Relaxed structures: Hg3Zn2S5

One point defect at a time was put into Hg3Zn2S5: S vacancy (site 4 of 5); Hg-on-Zn antisite (site 1 of 2). The perfect cell has 30 atoms. Its lattice was held, and the atoms relaxed.

Hg3Zn2S5 (Cm), relaxed in PBEsol (Quantum ESPRESSO):
{"group": "Cm", "cell": {"a": 6.906, "b": 3.987, "c": 16.725, "beta": 97.91}, "sites": [["Hg", "2a", 0.2034, 0, 0.6099], ["Hg", "2a", 0.299, 0.5, 0.3968], ["Hg", "2a", 0.3945, 0, 0.1833], ["S", "2a", 0.0572, 0.5, 0.6712], ["S", "2a", 0.1532, 0, 0.4592], ["S", "2a", 0.2488, 0.5, 0.2461], ["S", "2a", 0.3438, 0, 0.0315], ["S", "2a", 0.45, 0.5, 0.8508], ["Zn", "2a", 0.1032, 0.5, 0.8103], ["Zn", "2a", 0.4969, 0.5, 0.9908]]}

Hg3Zn2S5 (Cm), relaxed in PBEsol+D3 (SIESTA):
{"group": "Cm", "cell": {"a": 6.82, "b": 3.938, "c": 16.465, "beta": 97.94}, "sites": [["Hg", "2a", 0.2038, 0, 0.6105], ["Hg", "2a", 0.2987, 0.5, 0.3968], ["Hg", "2a", 0.3951, 0, 0.1834], ["S", "2a", 0.0573, 0.5, 0.6709], ["S", "2a", 0.1529, 0, 0.4589], ["S", "2a", 0.249, 0.5, 0.2455], ["S", "2a", 0.3433, 0, 0.0313], ["S", "2a", 0.4499, 0.5, 0.8504], ["Zn", "2a", 0.1036, 0.5, 0.8112], ["Zn", "2a", 0.4965, 0.5, 0.9911]]}

A neutral S vacancy (site 4 of 5) in Hg3Zn2S5 (Cm), 30-atom cell, relaxed in PBEsol (Quantum ESPRESSO):
29
Lattice="-5.9805 -3.4529 0 5.9805 -3.4529 0 1.9935 1.151 16.5655" pbc="T T T"
S 2.028 -1.131 0.554
S 0.026 -4.535 0.745
S -1.921 -1.163 0.745
Hg 2.348 -0.947 3.022
Hg -0.027 -4.049 3.386
Hg -1.526 -1.452 3.386
S 1.967 -5.632 4.09
S 4.08 -2.386 4.09
Hg -0.15 -2.388 5.79
Hg -4.083 -2.376 6.692
Hg 3.874 -2.348 6.692
S 1.707 -3.412 7.409
S -0.108 -0.269 7.409
S -1.953 -3.429 7.493
Hg -1.994 -3.453 10.031
Hg 1.853 -3.441 9.955
Hg -0.06 -0.128 9.955
S -0.046 -4.703 11.058
S 3.878 -4.595 11.058
S 1.971 -1.164 11.075
Zn -0.002 -4.624 13.402
Zn 3.968 -4.596 13.402
Zn 1.997 -1.149 13.42
S 0 -2.302 14.108
S 1.987 -5.743 14.17
S 3.993 -2.313 14.17
Zn 1.985 -5.703 16.538
Zn 0.085 -2.253 16.451
Zn 4.028 -2.335 16.538

A neutral Hg-on-Zn antisite (site 1 of 2) in Hg3Zn2S5 (Cm), 30-atom cell, relaxed in PBEsol (Quantum ESPRESSO):
30
Lattice="-5.9805 -3.4529 0 5.9805 -3.4529 0 1.9935 1.151 16.5655" pbc="T T T"
S -0.001 -4.441 0.585
S -2.134 -1.232 0.588
S 2.134 -1.233 0.585
Hg -0.011 -4.562 3.085
Hg -2.017 -1.164 3.088
Hg 2.024 -1.181 3.085
S -4.018 -2.32 4.082
S 0 -2.268 4.113
S 4.016 -2.319 4.113
Hg -4.002 -2.31 6.561
Hg 0 -2.289 6.607
Hg 3.998 -2.309 6.607
S 1.993 -3.465 7.59
S -2.004 -3.448 7.59
S 0.008 0.004 7.629
Hg 1.994 -3.476 10.077
Hg -2.014 -3.44 10.077
Hg 0.023 0.013 10.124
S -0.019 -4.583 11.084
S 2.002 -1.178 11.084
S -1.982 -1.144 11.083
Zn -0.017 -4.589 13.384
Zn 1.998 -1.173 13.384
Zn -1.976 -1.141 13.383
S -3.987 -2.302 13.917
S 0.001 -2.299 14.08
S 3.99 -2.302 14.08
Hg -3.988 -2.302 16.441
Zn 0 -2.301 16.399
Zn 3.988 -2.303 16.399
